Crystal record: Pb3Zn2S2Te3 (Cm)

The starting structure is that of PbTe (Fm-3m), with 2/5 of the Pb replaced by Zn and 2/5 of the Te replaced by S in one ordered arrangement.

Structure relaxed by PBEsol in our DFT code. Also run on that structure: the hybrid HSE06 (our DFT code). Relaxed separately: the machine-learned potential MACE-MPA-0.

Computing times, on virtual CPUs of a shared AMD EPYC server
Method | k-points | One run
PBEsol (our DFT code) | 6×6×6 | 2.4 min on 1 CPU
r2SCAN (our DFT code) | 6×6×6 | 54 s on 2 CPUs
TASK (VASP) | 6×6×6 | not given
HSE06 (our DFT code) | 3×3×3 | 54 s on 2 CPUs
MACE-MPA-0 | n/a | under 1 s on 1 CPU
One run is the wall time to compute the 10-atom cell from scratch, at fixed geometry with those k-points, plus any analysis of its bands, orbitals and charges, which differs between methods.

Spin-orbit coupling is left out of the properties listed below, though the crystal holds Pb and Te. The formation energy's elemental references include the S8 molecule.

The crystal is monoclinic (Cm). Its primitive cell in extended XYZ format, in Å:
10
Lattice="0 -4.0886 0 -8.337 2.0443 0.0888 -2.1195 2.0443 -8.6518" pbc="T T T"
S -2.695 2.044 -8.494
S -3.262 0 -5.206
Zn -4.449 -2.044 -4.83
Zn -3.089 0 -7.455
Te -4.56 -2.044 -2.167
Te -8.179 0 -3.132
Te -6.361 2.044 -6.677
Pb -1.883 0 -2.345
Pb -8.465 0 -6.076
Pb -6.231 0 -0.802

Property | PBEsol | HSE06 | MACE-MPA-0
Band gap (eV) | 0.50 | 1.01 | n/a
Formation energy (eV/atom) | −0.343 | n/a | −0.400
Volume per atom (Å³) | 29.57 | n/a | 32.48
Bulk modulus (GPa) | 25 | n/a | 16
Shear modulus (GPa) | 11 | n/a | 7

In PBEsol the gap is indirect; the valence edge is mainly Te p. TASK in the program VASP disagrees on the band gap, giving 1.36 eV. The hybrid DD-r2SCANH in our DFT code has no result, as it needs a permittivity, and no sound one was reached.

At 0 K, PBEsol finds a vibration that is very soft or unstable, though r2SCAN in our DFT code finds no imaginary vibration at the zone centre.